Hf4SnSSe9 (Cm)

This crystal was built from Hf5SSe9 (Cm; itself made from HfSe2 by substitution) by replacing 20% of the Hf by Zr in an ordered pattern, then replacing Zr by Sn.

How was it computed?
Structure relaxed by HSE06+D3 in the program VASP. Also run on that structure: rMS-RPBEl (VASP). Relaxed separately: r2SCAN+D3(BJ) (VASP) and rev-vdW-DF2 (VASP).

Computing times, on virtual CPUs of a shared Intel Xeon server
Method | k-points | One run
HSE06+D3 (VASP) | 3×2×3 | 12 min on 16 CPUs
rev-vdW-DF2 (VASP) | 9×6×9 | 3.4 min on 16 CPUs
r2SCAN+D3(BJ) (VASP) | 9×6×9 | 6.4 min on 16 CPUs
rMS-RPBEl (VASP) | 9×6×9 | 7.7 min on 16 CPUs
One run is the wall time to compute the 15-atom cell from scratch, at fixed geometry with those k-points, plus any analysis of its bands, orbitals and charges, which differs between methods. Semilocal runs correct the energies, forces and stresses of HSE06+D3 (VASP) for a coarse k-mesh, and a single run's time leaves them out.

The formation energy's elemental references include the S8 molecule. HSE06+D3 (VASP): In tests on layered crystals, this functional mostly had a layer's own lattice within 1%, but put the layers 2 to 3% too far apart. rMS-RPBEl is a regularised meta-GGA “made simple”, meant for molecules on metals. rMS-RPBEl typically makes a semiconductor's gap 0.8 eV too narrow. The HSE06+D3 k-mesh is coarse, which can put its gap about 0.1 eV off.

Where are the atoms?
Monoclinic, Cm (No. 8), with a = 32.426 Å, b = 3.739 Å, c = 6.337 Å, β = 90.7°
S 2a (0.4647, 0, 0.790)
Se 2a (0.9324, 0, 0.265), 2a (0.8676, 0, 0.764), 2a (0.3322, 0, 0.250), 2a (0.2672, 0, 0.750), 2a (0.7331, 0, 0.238), 2a (0.6675, 0, 0.739), 2a (0.1335, 0, 0.228), 2a (0.0648, 0, 0.742), 2a (0.5361, 0, 0.243)
Sn 2a (0.9991, 0, 0.010)
Hf 2a (0.3998, 0, 0.017), 2a (0.8003, 0, 0.998), 2a (0.2004, 0, 0.990), 2a (0.6012, 0, 0.975)

What does the calculation predict?
Band gap (eV): HSE06+D3 gives 0.99, r2SCAN+D3(BJ) gives 0.49, rMS-RPBEl gives 0.46, rev-vdW-DF2 gives 0.03
Formation energy (eV/atom): r2SCAN+D3(BJ) gives −1.338, rev-vdW-DF2 gives −1.148
Volume per atom (Å³): HSE06+D3 gives 25.61, r2SCAN+D3(BJ) gives 25.17, rev-vdW-DF2 gives 25.00

In HSE06+D3 the gap is indirect; the valence edge is mainly Se p.